Relaxed structures: Rb2HgF4

In Rb2HgF4 at 2 GPa, every Rb atom was replaced by Na or Cs. Each began in the structure of Rb2HgF4, and the atoms and the lattice relaxed at 2 GPa within its symmetry.

Rb2HgF4 (I4/mmm), at 2 GPa, relaxed in r2SCAN (VASP):
{"group": "I4/mmm", "cell": {"a": 4.51, "c": 13.624}, "sites": [["F", "4c", 0, 0.5, 0], ["F", "4e", 0, 0, 0.1657], ["Hg", "2a", 0, 0, 0], ["Rb", "4e", 0, 0, 0.3588]]}

Na2HgF4 (I4/mmm), at 2 GPa, relaxed in r2SCAN (VASP):
{"group": "I4/mmm", "cell": {"a": 4.495, "c": 11.677}, "sites": [["F", "4c", 0, 0.5, 0], ["F", "4e", 0, 0, 0.1878], ["Hg", "2a", 0, 0, 0], ["Na", "4e", 0, 0, 0.3661]]}

Na2HgF4 (I4/mmm), at 2 GPa, relaxed in PBEsol (VASP):
{"group": "I4/mmm", "cell": {"a": 4.498, "c": 11.696}, "sites": [["F", "4c", 0, 0.5, 0], ["F", "4e", 0, 0, 0.1868], ["Hg", "2a", 0, 0, 0], ["Na", "4e", 0, 0, 0.3657]]}

Cs2HgF4 (I4/mmm), at 2 GPa, relaxed in r2SCAN (VASP):
{"group": "I4/mmm", "cell": {"a": 4.563, "c": 14.37}, "sites": [["Cs", "4e", 0, 0, 0.3553], ["F", "4c", 0, 0.5, 0], ["F", "4e", 0, 0, 0.1576], ["Hg", "2a", 0, 0, 0]]}
